Relaxed structures: Pt5Ni3Ge2Si6

A uniaxial stress strained Pt5Ni3Ge2Si6 along [100]. Positive strain is tensile. Indices refer to the conventional cell of the ordered crystal (Pm). The atoms and the rest of the lattice relaxed, so that the only stress is the imposed one.

Pt5Ni3Ge2Si6 (Pm), relaxed in PBE (VASP):
{"group": "Pm", "cell": {"a": 5.543, "b": 3.537, "c": 11.883, "beta": 90.14}, "sites": [["Ge", "1a", 0.1875, 0, 0.6883], ["Ge", "1b", 0.3029, 0.5, 0.468], ["Ni", "1a", 0.9926, 0, 0.4085], ["Ni", "1b", 0.512, 0.5, 0.6508], ["Ni", "1b", 0.9704, 0.5, 0.592], ["Pt", "1a", 0.5037, 0, 0.8416], ["Pt", "1a", 0.51, 0, 0.3477], ["Pt", "1a", 0.9996, 0, 0.9028], ["Pt", "1b", 0.0069, 0.5, 0.1013], ["Pt", "1b", 0.5072, 0.5, 0.1522], ["Si", "1a", 0.1672, 0, 0.2237], ["Si", "1a", 0.6811, 0, 0.0391], ["Si", "1a", 0.6883, 0, 0.5464], ["Si", "1b", 0.3195, 0.5, 0.9563], ["Si", "1b", 0.8254, 0.5, 0.7784], ["Si", "1b", 0.8257, 0.5, 0.3026]]}

Pt5Ni3Ge2Si6 (Pm), relaxed in r2SCAN (VASP):
{"group": "Pm", "cell": {"a": 5.488, "b": 3.518, "c": 11.802, "beta": 90.13}, "sites": [["Ge", "1a", 0.1874, 0, 0.6887], ["Ge", "1b", 0.3034, 0.5, 0.4684], ["Ni", "1a", 0.9925, 0, 0.4081], ["Ni", "1b", 0.5126, 0.5, 0.65], ["Ni", "1b", 0.9745, 0.5, 0.5929], ["Pt", "1a", 0.5025, 0, 0.8412], ["Pt", "1a", 0.508, 0, 0.3487], ["Pt", "1a", 0.9987, 0, 0.9024], ["Pt", "1b", 0.0066, 0.5, 0.1012], ["Pt", "1b", 0.507, 0.5, 0.1524], ["Si", "1a", 0.1659, 0, 0.224], ["Si", "1a", 0.6801, 0, 0.0388], ["Si", "1a", 0.6901, 0, 0.5465], ["Si", "1b", 0.3195, 0.5, 0.9564], ["Si", "1b", 0.8252, 0.5, 0.7776], ["Si", "1b", 0.8259, 0.5, 0.3027]]}

Pt5Ni3Ge2Si6 (Pm), -2.4% uniaxial strain along [100], relaxed in PBE (VASP):
{"group": "Pm", "cell": {"a": 5.41, "b": 3.583, "c": 11.937, "beta": 90.1}, "sites": [["Ge", "1a", 0.1879, 0, 0.6872], ["Ge", "1b", 0.3038, 0.5, 0.4669], ["Ni", "1a", 0.9952, 0, 0.4075], ["Ni", "1b", 0.5087, 0.5, 0.6506], ["Ni", "1b", 0.9722, 0.5, 0.5933], ["Pt", "1a", 0.0003, 0, 0.9027], ["Pt", "1a", 0.504, 0, 0.842], ["Pt", "1a", 0.5093, 0, 0.3481], ["Pt", "1b", 0.0054, 0.5, 0.1003], ["Pt", "1b", 0.5056, 0.5, 0.1534], ["Si", "1a", 0.1657, 0, 0.2218], ["Si", "1a", 0.6798, 0, 0.0405], ["Si", "1a", 0.6902, 0, 0.5477], ["Si", "1b", 0.32, 0.5, 0.9554], ["Si", "1b", 0.8257, 0.5, 0.779], ["Si", "1b", 0.8263, 0.5, 0.3035]]}

Pt5Ni3Ge2Si6 (Pm), -1.2% uniaxial strain along [100], relaxed in PBE (VASP):
{"group": "Pm", "cell": {"a": 5.476, "b": 3.56, "c": 11.908, "beta": 90.12}, "sites": [["Ge", "1a", 0.1877, 0, 0.6878], ["Ge", "1b", 0.3035, 0.5, 0.4675], ["Ni", "1a", 0.9939, 0, 0.408], ["Ni", "1b", 0.5103, 0.5, 0.6508], ["Ni", "1b", 0.9713, 0.5, 0.5926], ["Pt", "1a", 0, 0, 0.9028], ["Pt", "1a", 0.5038, 0, 0.8418], ["Pt", "1a", 0.5096, 0, 0.3479], ["Pt", "1b", 0.006, 0.5, 0.1008], ["Pt", "1b", 0.5063, 0.5, 0.1528], ["Si", "1a", 0.1664, 0, 0.2228], ["Si", "1a", 0.6805, 0, 0.0398], ["Si", "1a", 0.6891, 0, 0.5471], ["Si", "1b", 0.3199, 0.5, 0.9558], ["Si", "1b", 0.8256, 0.5, 0.7787], ["Si", "1b", 0.826, 0.5, 0.3031]]}

Pt5Ni3Ge2Si6 (Pm), +1.2% uniaxial strain along [100], relaxed in PBE (VASP):
{"group": "Pm", "cell": {"a": 5.609, "b": 3.514, "c": 11.857, "beta": 90.17}, "sites": [["Ge", "1a", 0.1883, 0, 0.6882], ["Ge", "1b", 0.3015, 0.5, 0.4689], ["Ni", "1a", 0.9908, 0, 0.409], ["Ni", "1b", 0.5145, 0.5, 0.651], ["Ni", "1b", 0.9681, 0.5, 0.5913], ["Pt", "1a", 0.5037, 0, 0.8415], ["Pt", "1a", 0.5107, 0, 0.3477], ["Pt", "1a", 0.9991, 0, 0.9029], ["Pt", "1b", 0.0081, 0.5, 0.102], ["Pt", "1b", 0.5081, 0.5, 0.1515], ["Si", "1a", 0.1679, 0, 0.2249], ["Si", "1a", 0.6818, 0, 0.0383], ["Si", "1a", 0.6869, 0, 0.5459], ["Si", "1b", 0.3191, 0.5, 0.9567], ["Si", "1b", 0.8253, 0.5, 0.3023], ["Si", "1b", 0.8261, 0.5, 0.778]]}

Pt5Ni3Ge2Si6 (Pm), +2.4% uniaxial strain along [100], relaxed in PBE (VASP):
{"group": "Pm", "cell": {"a": 5.676, "b": 3.494, "c": 11.824, "beta": 90.2}, "sites": [["Ge", "1a", 0.1894, 0, 0.6878], ["Ge", "1b", 0.3001, 0.5, 0.4698], ["Ni", "1a", 0.9888, 0, 0.4095], ["Ni", "1b", 0.5171, 0.5, 0.651], ["Ni", "1b", 0.9657, 0.5, 0.5907], ["Pt", "1a", 0.5035, 0, 0.8415], ["Pt", "1a", 0.5114, 0, 0.3476], ["Pt", "1a", 0.9985, 0, 0.9028], ["Pt", "1b", 0.0094, 0.5, 0.1027], ["Pt", "1b", 0.5093, 0.5, 0.1509], ["Si", "1a", 0.1688, 0, 0.2262], ["Si", "1a", 0.6823, 0, 0.0375], ["Si", "1a", 0.6856, 0, 0.5454], ["Si", "1b", 0.3187, 0.5, 0.9569], ["Si", "1b", 0.8248, 0.5, 0.302], ["Si", "1b", 0.8266, 0.5, 0.7776]]}

Pt5Ni3Ge2Si6 (Pm), +2.4% uniaxial strain along [100], relaxed in r2SCAN (VASP):
{"group": "Pm", "cell": {"a": 5.622, "b": 3.473, "c": 11.747, "beta": 90.18}, "sites": [["Ge", "1a", 0.1894, 0, 0.6882], ["Ge", "1b", 0.3011, 0.5, 0.4703], ["Ni", "1a", 0.9885, 0, 0.4093], ["Ni", "1b", 0.5183, 0.5, 0.6502], ["Ni", "1b", 0.9696, 0.5, 0.5914], ["Pt", "1a", 0.5021, 0, 0.841], ["Pt", "1a", 0.509, 0, 0.3485], ["Pt", "1a", 0.9973, 0, 0.9024], ["Pt", "1b", 0.0095, 0.5, 0.1026], ["Pt", "1b", 0.5094, 0.5, 0.1511], ["Si", "1a", 0.167, 0, 0.2265], ["Si", "1a", 0.6811, 0, 0.0371], ["Si", "1a", 0.687, 0, 0.5453], ["Si", "1b", 0.3188, 0.5, 0.957], ["Si", "1b", 0.8251, 0.5, 0.3022], ["Si", "1b", 0.8268, 0.5, 0.7768]]}

Pt5Ni3Ge2Si6 (Pm), +2.4% uniaxial strain along [100], other dimensions held, relaxed in PBE (VASP):
{"group": "Pm", "cell": {"a": 5.676, "b": 3.537, "c": 11.884, "beta": 90.14}, "sites": [["Ge", "1a", 0.1896, 0, 0.6882], ["Ge", "1b", 0.3006, 0.5, 0.4689], ["Ni", "1a", 0.9882, 0, 0.4084], ["Ni", "1b", 0.5176, 0.5, 0.6507], ["Ni", "1b", 0.9678, 0.5, 0.5916], ["Pt", "1a", 0.5019, 0, 0.8423], ["Pt", "1a", 0.5099, 0, 0.3475], ["Pt", "1a", 0.997, 0, 0.903], ["Pt", "1b", 0.0111, 0.5, 0.1027], ["Pt", "1b", 0.511, 0.5, 0.1506], ["Si", "1a", 0.1689, 0, 0.225], ["Si", "1a", 0.6826, 0, 0.0383], ["Si", "1a", 0.6873, 0, 0.5457], ["Si", "1b", 0.318, 0.5, 0.9565], ["Si", "1b", 0.8233, 0.5, 0.3021], ["Si", "1b", 0.8253, 0.5, 0.7787]]}
